Relaxed structures: ZnTe

Biaxial strain was applied to ZnTe in the (111) plane. Positive strain is tensile. The atoms and the rest of the lattice relaxed, so that the only stress is the imposed one.

ZnTe (F-43m), relaxed in MS2 (GPAW):
{"group": "F-43m", "cell": {"a": 6.062}, "sites": [["Te", "4c", 0.25, 0.25, 0.25], ["Zn", "4a", 0, 0, 0]]}

ZnTe (F-43m), +0.75% biaxial strain in the (111) plane, relaxed in r2SCAN (VASP):
{"group": "R3m", "cell": {"a": 4.355, "c": 10.543}, "sites": [["Te", "3a", 0, 0, 0.7494], ["Zn", "3a", 0, 0, 0.0006]]}

ZnTe (F-43m), +0.75% biaxial strain in the (111) plane, relaxed in PBEsol (VASP):
{"group": "R3m", "cell": {"a": 4.323, "c": 10.463}, "sites": [["Te", "3a", 0, 0, 0.7493], ["Zn", "3a", 0, 0, 0.0007]]}

ZnTe (F-43m), +0.75% biaxial strain in the (111) plane, relaxed in LDA (GPAW):
{"group": "R3m", "cell": {"a": 4.259, "c": 10.308}, "sites": [["Te", "3a", 0, 0, 0.7493], ["Zn", "3a", 0, 0, 0.0007]]}

ZnTe (F-43m), +0.75% biaxial strain in the (111) plane, relaxed in MS2 (GPAW):
{"group": "R3m", "cell": {"a": 4.318, "c": 10.454}, "sites": [["Te", "3a", 0, 0, 0.7493], ["Zn", "3a", 0, 0, 0.0007]]}

ZnTe (F-43m), +1.5% biaxial strain in the (111) plane, relaxed in r2SCAN (VASP):
{"group": "R3m", "cell": {"a": 4.387, "c": 10.501}, "sites": [["Te", "3a", 0, 0, 0.7488], ["Zn", "3a", 0, 0, 0.0012]]}

ZnTe (F-43m), +1.5% biaxial strain in the (111) plane, relaxed in PBEsol (VASP):
{"group": "R3m", "cell": {"a": 4.355, "c": 10.416}, "sites": [["Te", "3a", 0, 0, 0.7487], ["Zn", "3a", 0, 0, 0.0013]]}

ZnTe (F-43m), +1.5% biaxial strain in the (111) plane, relaxed in LDA (GPAW):
{"group": "R3m", "cell": {"a": 4.291, "c": 10.261}, "sites": [["Te", "3a", 0, 0, 0.7487], ["Zn", "3a", 0, 0, 0.0013]]}

ZnTe (F-43m), +1.5% biaxial strain in the (111) plane, relaxed in MS2 (GPAW):
{"group": "R3m", "cell": {"a": 4.351, "c": 10.409}, "sites": [["Te", "3a", 0, 0, 0.7487], ["Zn", "3a", 0, 0, 0.0013]]}

ZnTe (F-43m), +2.25% biaxial strain in the (111) plane, relaxed in r2SCAN (VASP):
{"group": "R3m", "cell": {"a": 4.419, "c": 10.458}, "sites": [["Te", "3a", 0, 0, 0.7483], ["Zn", "3a", 0, 0, 0.0017]]}

ZnTe (F-43m), +2.25% biaxial strain in the (111) plane, relaxed in PBEsol (VASP):
{"group": "R3m", "cell": {"a": 4.388, "c": 10.37}, "sites": [["Te", "3a", 0, 0, 0.7481], ["Zn", "3a", 0, 0, 0.0019]]}

ZnTe (F-43m), +2.25% biaxial strain in the (111) plane, relaxed in LDA (GPAW):
{"group": "R3m", "cell": {"a": 4.322, "c": 10.215}, "sites": [["Te", "3a", 0, 0, 0.748], ["Zn", "3a", 0, 0, 0.002]]}

ZnTe (F-43m), +2.25% biaxial strain in the (111) plane, relaxed in MS2 (GPAW):
{"group": "R3m", "cell": {"a": 4.383, "c": 10.365}, "sites": [["Te", "3a", 0, 0, 0.2519], ["Zn", "3a", 0, 0, 0.9981]]}

ZnTe (F-43m), +2.25% biaxial strain in the (111) plane, other dimensions held, relaxed in r2SCAN (VASP):
{"group": "R3m", "cell": {"a": 4.419, "c": 10.587}, "sites": [["Te", "3a", 0, 0, 0.749], ["Zn", "3a", 0, 0, 0.001]]}

ZnTe (F-43m), +2.25% biaxial strain in the (111) plane, other dimensions held, relaxed in PBEsol (VASP):
{"group": "R3m", "cell": {"a": 4.388, "c": 10.511}, "sites": [["Te", "3a", 0, 0, 0.7489], ["Zn", "3a", 0, 0, 0.0011]]}

ZnTe (F-43m), +2.25% biaxial strain in the (111) plane, other dimensions held, relaxed in LDA (GPAW):
{"group": "R3m", "cell": {"a": 4.322, "c": 10.354}, "sites": [["Te", "3a", 0, 0, 0.7488], ["Zn", "3a", 0, 0, 0.0012]]}

ZnTe (F-43m), +2.25% biaxial strain in the (111) plane, other dimensions held, relaxed in MS2 (GPAW):
{"group": "R3m", "cell": {"a": 4.383, "c": 10.499}, "sites": [["Te", "3a", 0, 0, 0.2511], ["Zn", "3a", 0, 0, 0.9989]]}
